Relaxed structures: Li2NbBiO6

Films of Li2NbBiO6 with (11-20) faces were cut to different thicknesses. Each has the bulk's composition, and bare surfaces. Indices refer to the conventional cell of the ordered crystal (R-3). The in-plane lattice was held at the bulk's, and all atoms relaxed.

The (11-20) surface of Li2NbBiO6 (R-3), 5.3 Å film, relaxed in PBE (VASP):
20
Lattice="7.7602 0.0001 0 -0.614 5.667 0 0 0 17.5935" pbc="T T F"
O 6.768 1.514 6.417
O 3.428 4.643 6.605
Li 2.255 0.133 7.02
Li 5.416 0.254 7.217
O 1.562 2.31 7.189
Nb 7.412 2.606 7.651
O 0.139 4.636 7.8
Bi 3.445 3.134 7.912
O 3.67 1.048 8.185
O 5.576 3.035 8.338
O 5.143 5.466 9.255
O -0.097 1.786 9.409
Bi -0.486 5.367 9.681
O 2.82 3.865 9.794
Nb 3.921 0.227 9.943
O 2.011 0.523 10.404
Li 5.918 2.579 10.377
Li 1.318 2.7 10.574
O 7.291 3.857 10.988
O 4.565 1.32 11.177

The (11-20) surface of Li2NbBiO6 (R-3), 7.9 Å film, relaxed in PBE (VASP):
30
Lattice="7.7602 0.0001 0 -0.614 5.667 0 0 0 20.2264" pbc="T T F"
O 3.79 4.547 6.492
O 7.01 1.164 6.685
O 1.46 3.071 6.821
Li 1.7 5.105 7.337
Li 5.404 5.295 7.377
Nb -0.241 2.6 7.594
Bi 3.543 2.878 7.566
O 5.623 3.104 8.096
O 3.227 0.935 8.362
O 0 4.689 8.37
O 0.341 1.936 9.248
O 2.91 3.915 9.283
O 5.713 0.132 9.396
Li 5.765 2.414 9.979
Bi 0 0 10.113
Nb 3.88 0 10.113
Li 1.381 3.253 10.247
O 1.433 5.535 10.83
O 4.236 1.752 10.943
O 6.805 3.731 10.979
O 7.146 0.978 11.856
O 3.919 4.732 11.864
O 1.523 2.563 12.13
Nb 7.387 3.067 12.632
Bi 3.603 2.789 12.66
Li 1.742 0.372 12.849
Li 5.446 0.562 12.889
O 5.686 2.596 13.405
O 0.136 4.503 13.541
O 3.356 1.12 13.735

The (11-20) surface of Li2NbBiO6 (R-3), 10.5 Å film, relaxed in PBE (VASP):
40
Lattice="7.7602 0.0001 0 -0.614 5.667 0 0 0 22.8592" pbc="T T F"
O 6.881 1.455 6.549
O 3.836 4.634 6.531
O 1.525 3.071 6.9
Li 1.769 5.165 7.343
Li 5.421 5.523 7.263
Nb -0.216 2.686 7.645
Bi 3.621 2.963 7.603
O -0.101 4.778 8.16
O 5.62 3.129 8.298
O 3.223 1.061 8.403
O 0.313 1.86 9.241
O 2.835 3.985 9.309
O 5.693 0.228 9.394
Bi 7.111 5.532 10.034
Li 5.764 2.349 10.085
Nb 3.874 0.004 10.16
Li 1.989 2.334 10.218
O 1.969 0.138 10.745
O 4.129 1.833 11.045
O 6.804 3.686 11.093
O 7.204 1.001 11.814
O 3.915 4.815 11.767
O 1.604 2.696 12.114
Li 1.584 0.499 12.641
Nb -0.301 2.83 12.699
Li 5.57 0.484 12.774
Bi 3.609 2.969 12.825
O 5.641 2.606 13.465
O 3.26 0.974 13.618
O 0.124 4.516 13.55
O 0.35 1.773 14.457
O 5.099 5.372 14.562
O 3.06 3.723 14.699
Nb 3.789 0.148 15.214
Bi 7.098 5.538 15.256
Li 1.19 3.336 15.516
Li 5.299 2.978 15.596
O 1.434 5.43 15.959
O 4.453 1.379 16.31
O 6.884 3.867 16.328
